Relaxed structures: PdPt3Se8

In PdPt3Se8, a fraction x of the Se atoms was replaced by Te. Every composition used one cell of 12 atoms with 8 of these sites, and the atoms and the lattice relaxed.

PdPt3Se8 (R-3), relaxed in LDA (our DFT code):
{"group": "R-3", "cell": {"a": 8.646, "c": 10.484}, "sites": [["Pd", "3b", 0, 0, 0.5], ["Pt", "9d", 0, 0.5, 0.5], ["Se", "6c", 0, 0, 0.134], ["Se", "18f", 0.0059, 0.2542, 0.6232]]}

PdPt3Te3Se5 (R3), relaxed in PBEsol (VASP):
{"group": "R3", "cell": {"a": 8.87, "c": 11.063}, "sites": [["Pd", "3a", 0, 0, 0.9907], ["Pt", "9b", 0.161, 0.3375, 0.3375], ["Se", "3a", 0, 0, 0.36], ["Se", "3a", 0, 0, 0.6357], ["Se", "9b", 0.0816, 0.4131, 0.5411], ["Te", "9b", 0.0101, 0.7537, 0.1259]]}

PdPt3Te5Se3 (R3), relaxed in PBEsol (VASP):
{"group": "R3", "cell": {"a": 9.176, "c": 10.882}, "sites": [["Pd", "3a", 0, 0, 0.5097], ["Pt", "9b", 0.0008, 0.4926, 0.4976], ["Se", "9b", 0.0063, 0.2553, 0.6217], ["Te", "3a", 0, 0, 0.1328], ["Te", "3a", 0, 0, 0.8585], ["Te", "9b", 0.088, 0.6762, 0.047]]}

PdPt3Te5Se3 (R3), relaxed in LDA (our DFT code):
{"group": "R3", "cell": {"a": 9.12, "c": 10.805}, "sites": [["Pd", "3a", 0, 0, 0.0101], ["Pt", "9b", 0.0007, 0.4923, 0.9977], ["Se", "9b", 0.0072, 0.2553, 0.1212], ["Te", "3a", 0, 0, 0.358], ["Te", "3a", 0, 0, 0.6326], ["Te", "9b", 0.0886, 0.6769, 0.5476]]}

PdPt3Te7Se (P1), relaxed in PBEsol (VASP):
12
Lattice="-4.6053 2.723 3.7444 -0.0089 -5.3845 3.6892 4.6052 2.7331 3.7369" pbc="T T T"
Te 1.071 0.665 2.39
Te -2.308 1.355 3.421
Pt -0.013 -5.378 3.693
Pt -0.003 2.698 3.794
Te -0.018 -1.414 5.074
Te 3.358 0.755 5.065
Te -3.382 -0.675 6.085
Se 0.028 1.5 6.093
Pd -2.252 1.393 7.417
Pt 2.249 1.401 7.425
Te 2.278 -1.283 7.777
Te -1.06 -0.587 8.788

PdPt3Te8 (R-3), relaxed in PBEsol (VASP):
{"group": "R-3", "cell": {"a": 9.339, "c": 11.324}, "sites": [["Pd", "3b", 0, 0, 0.5], ["Pt", "9d", 0, 0.5, 0.5], ["Te", "6c", 0, 0, 0.1375], ["Te", "18f", 0.0122, 0.2571, 0.6216]]}

PdPt3Te8 (R-3), relaxed in LDA (our DFT code):
{"group": "R-3", "cell": {"a": 9.282, "c": 11.253}, "sites": [["Pd", "3b", 0, 0, 0.5], ["Pt", "9d", 0, 0.5, 0.5], ["Te", "6c", 0, 0, 0.1376], ["Te", "18f", 0.0125, 0.257, 0.6213]]}
